Relaxed structures: YScSe2

One point defect at a time was put into YScSe2: Se vacancy; Sc-on-Se antisite; Sc-on-Y antisite. The perfect cell has 36 atoms. Its lattice was held, and the atoms relaxed.

YScSe2 (P-3m1), relaxed in PBEsol:
{"group": "P-3m1", "cell": {"a": 3.796, "c": 6.936}, "sites": [["Sc", "1b", 0, 0, 0.5], ["Se", "2d", "1/3", "2/3", 0.2665], ["Y", "1a", 0, 0, 0]]}

A neutral Se vacancy in YScSe2 (P-3m1), 36-atom cell, relaxed in r2SCAN:
{"group": "R3m", "cell": {"a": 11.632, "c": 20.728}, "sites": [["Sc", "9b", 0.2172, 0.1086, 0.6107], ["Sc", "9b", 0.2217, 0.4435, 0.9449], ["Sc", "9b", 0.2219, 0.4438, 0.6114], ["Se", "3a", 0, 0, 0.0227], ["Se", "3a", 0, 0, 0.356], ["Se", "9b", 0.1102, 0.5551, 0.8668], ["Se", "9b", 0.1104, 0.5552, 0.1987], ["Se", "9b", 0.1107, 0.5553, 0.5342], ["Se", "18c", 0.0035, 0.3356, 0.3557], ["Y", "9b", 0.2158, 0.1079, 0.7776], ["Y", "9b", 0.2215, 0.4431, 0.778], ["Y", "9b", 0.2216, 0.4433, 0.1104]]}

A neutral Se vacancy in YScSe2 (P-3m1), 36-atom cell, relaxed in PBEsol:
{"group": "R3m", "cell": {"a": 11.388, "c": 20.807}, "sites": [["Sc", "9b", 0.2201, 0.11, 0.611], ["Sc", "9b", 0.2219, 0.4439, 0.9446], ["Sc", "9b", 0.2221, 0.4442, 0.6113], ["Se", "3a", 0, 0, 0.0224], ["Se", "3a", 0, 0, 0.3555], ["Se", "9b", 0.11, 0.555, 0.8668], ["Se", "9b", 0.111, 0.5555, 0.1995], ["Se", "9b", 0.1111, 0.2222, 0.8672], ["Se", "18c", 0.0027, 0.3347, 0.3555], ["Y", "9b", 0.2189, 0.1094, 0.7776], ["Y", "9b", 0.2216, 0.4432, 0.778], ["Y", "9b", 0.222, 0.4441, 0.1106]]}

A neutral Sc-on-Se antisite in YScSe2 (P-3m1), 36-atom cell, relaxed in r2SCAN:
{"group": "R3m", "cell": {"a": 11.632, "c": 20.728}, "sites": [["Sc", "3a", 0, 0, 0.6896], ["Sc", "9b", 0.2159, 0.4318, 0.2716], ["Sc", "9b", 0.2188, 0.4377, 0.6135], ["Sc", "9b", 0.2206, 0.1103, 0.2787], ["Se", "3a", 0, 0, 0.0239], ["Se", "3a", 0, 0, 0.3565], ["Se", "9b", 0.1081, 0.2162, 0.1964], ["Se", "9b", 0.109, 0.5545, 0.5391], ["Se", "9b", 0.1093, 0.2186, 0.531], ["Se", "18c", 0.0059, 0.3359, 0.3557], ["Y", "9b", 0.2173, 0.4346, 0.7763], ["Y", "9b", 0.2184, 0.1092, 0.783], ["Y", "9b", 0.2211, 0.4423, 0.1089]]}

A neutral Sc-on-Se antisite in YScSe2 (P-3m1), 36-atom cell, relaxed in PBEsol:
{"group": "R3m", "cell": {"a": 11.388, "c": 20.807}, "sites": [["Sc", "3a", 0, 0, 0.6892], ["Sc", "9b", 0.2159, 0.4317, 0.2716], ["Sc", "9b", 0.2187, 0.4373, 0.6131], ["Sc", "9b", 0.22, 0.11, 0.2787], ["Se", "3a", 0, 0, 0.0228], ["Se", "3a", 0, 0, 0.3566], ["Se", "9b", 0.1079, 0.2159, 0.197], ["Se", "9b", 0.1088, 0.2176, 0.5315], ["Se", "9b", 0.1096, 0.5548, 0.5382], ["Se", "18c", 0.007, 0.3372, 0.3556], ["Y", "9b", 0.2182, 0.4364, 0.7766], ["Y", "9b", 0.2209, 0.4419, 0.109], ["Y", "9b", 0.2221, 0.4441, 0.4502]]}

A neutral Sc-on-Y antisite in YScSe2 (P-3m1), 36-atom cell, relaxed in r2SCAN:
{"group": "R-3m", "cell": {"a": 11.632, "c": 20.728}, "sites": [["Sc", "3a", 0, 0, 0], ["Sc", "3b", 0, 0, 0.5], ["Sc", "6c", 0, 0, 0.1656], ["Sc", "18g", 0, 0.3362, 0.5], ["Se", "18h", 0.109, 0.2181, 0.9136], ["Se", "18h", 0.1102, 0.5551, 0.2442], ["Se", "18h", 0.1108, 0.2216, 0.2446], ["Y", "6c", 0, 0, 0.3339], ["Y", "18f", 0, 0.3333, 0]]}

A neutral Sc-on-Y antisite in YScSe2 (P-3m1), 36-atom cell, relaxed in PBEsol:
{"group": "R-3m", "cell": {"a": 11.388, "c": 20.807}, "sites": [["Sc", "3a", 0, 0, 0], ["Sc", "3b", 0, 0, 0.5], ["Sc", "6c", 0, 0, 0.1661], ["Sc", "18g", 0, 0.3367, 0.5], ["Se", "18h", 0.1088, 0.2176, 0.9135], ["Se", "18h", 0.1099, 0.555, 0.2439], ["Se", "18h", 0.1108, 0.2216, 0.2446], ["Y", "6c", 0, 0, 0.3341], ["Y", "18f", 0, 0.3332, 0]]}
